Relaxed structures: WSiC2

In WSiC2, every W atom was replaced by Nb or Mo. Each began in the structure of WSiC2, and the atoms and the lattice relaxed within its symmetry.

WSiC2 (P3m1), relaxed in PBEsol (our DFT code):
{"group": "P3m1", "cell": {"a": 3.081, "c": 11.091}, "sites": [["C", "1a", 0, 0, 0.7534], ["C", "1b", "1/3", "2/3", 0.5296], ["C", "1b", "1/3", "2/3", 0.9814], ["C", "1c", "2/3", "1/3", 0.2565], ["Si", "1a", 0, 0, 0.9264], ["Si", "1b", "1/3", "2/3", 0.6994], ["W", "1b", "1/3", "2/3", 0.1706], ["W", "1c", "2/3", "1/3", 0.4348]]}

NbSiC2 (P3m1), relaxed in PBEsol (our DFT code):
{"group": "P3m1", "cell": {"a": 3.196, "c": 10.94}, "sites": [["C", "1a", 0, 0, 0.752], ["C", "1b", "1/3", "2/3", 0.5256], ["C", "1b", "1/3", "2/3", 0.9781], ["C", "1c", "2/3", "1/3", 0.2507], ["Nb", "1b", "1/3", "2/3", 0.1765], ["Nb", "1c", "2/3", "1/3", 0.4402], ["Si", "1a", 0, 0, 0.9289], ["Si", "1b", "1/3", "2/3", 0.7001]]}

NbSiC2 (P3m1), relaxed in PBE (VASP):
{"group": "P3m1", "cell": {"a": 3.223, "c": 11.069}, "sites": [["C", "1a", 0, 0, 0.752], ["C", "1b", "1/3", "2/3", 0.5272], ["C", "1b", "1/3", "2/3", 0.9769], ["C", "1c", "2/3", "1/3", 0.2512], ["Nb", "1b", "1/3", "2/3", 0.1756], ["Nb", "1c", "2/3", "1/3", 0.4409], ["Si", "1a", 0, 0, 0.9278], ["Si", "1b", "1/3", "2/3", 0.7003]]}

MoSiC2 (P3m1), relaxed in PBEsol (our DFT code):
{"group": "P3m1", "cell": {"a": 3.092, "c": 10.97}, "sites": [["C", "1a", 0, 0, 0.7526], ["C", "1b", "1/3", "2/3", 0.5265], ["C", "1b", "1/3", "2/3", 0.9821], ["C", "1c", "2/3", "1/3", 0.2563], ["Mo", "1b", "1/3", "2/3", 0.174], ["Mo", "1c", "2/3", "1/3", 0.4335], ["Si", "1a", 0, 0, 0.9282], ["Si", "1b", "1/3", "2/3", 0.6986]]}
